RuNi7Ge4 (P-3m1)

This crystal was derived from PtNi7Ge4 (P-3m1; itself made from Ni2Ge by substitution) by replacing Pt by Ru.

Method
Our DFT code relaxed the cell in r2SCAN, with our DFT code's soft PAW datasets, plane waves to 500 eV, Gaussian smearing of 0.1 eV. A copy was also relaxed with the hybrid HSE06 (our DFT code), PBEsol (our DFT code) and the machine-learned potential SevenNet-0.

Computing times, on virtual CPUs of a shared AMD EPYC server
Method | k-points | One run
r2SCAN (our DFT code) | 9×9×3 | 67 s on 1 CPU
PBEsol (our DFT code) | 9×9×3 | 39 s on 1 CPU
TASK (VASP) | 9×9×3 | not given
r2SCAN+rVV10 (our DFT code) | 9×9×3 | 36 s on 1 CPU
HSE06 (our DFT code) | 9×9×3 | 61 s on 8 CPUs
SevenNet-0 | n/a | 1.5 s on 1 CPU
One run is the wall time to compute the 12-atom cell from scratch, at fixed geometry with those k-points, plus any analysis of its bands, orbitals and charges, which differs between methods.

A machine-learned potential finds that this structure, once disturbed, distorts and gains at least 29 meV per atom. The properties listed below are for a state with no moment on Ni. HSE06 tends to make a metal's bands too wide and its moments too large, so a GGA is often nearer to measurement. The density of states is a broadened average over interpolated bands, and can be 20% or more from the value at the Fermi level itself.

Properties
Property | r2SCAN | HSE06 | PBEsol | SevenNet-0
Formation energy (eV/atom) | −0.216 | −0.286 | −0.313 | −0.288
Volume per atom (Å³) | 11.78 | 11.71 | 11.69 | 12.18
Density of states within 0.4 eV of E_F (states/eV per atom) | 0.56 | 0.40 | 0.58 | n/a

It has no band gap in r2SCAN, and the states at the Fermi level are mainly Ni d. It has none in HSE06 either.

Stability
At 0 K, SevenNet-0 finds it unstable against strain.

Structure
The crystal is trigonal (P-3m1). Its primitive cell in extended XYZ format, in Å:
12
Lattice="3.9879 0 0 -1.9939 3.4536 0 0 0 10.2666" pbc="T T T"
Ni 1.994 1.151 1.462
Ni 0 2.302 3.883
Ni 0 0 2.65
Ni 1.994 1.151 6.384
Ni 0 2.302 8.805
Ni 0 0 5.133
Ni 0 0 7.617
Ge 1.994 1.151 3.881
Ge 0 2.302 1.253
Ge 1.994 1.151 9.014
Ge 0 2.302 6.386
Ru 0 0 0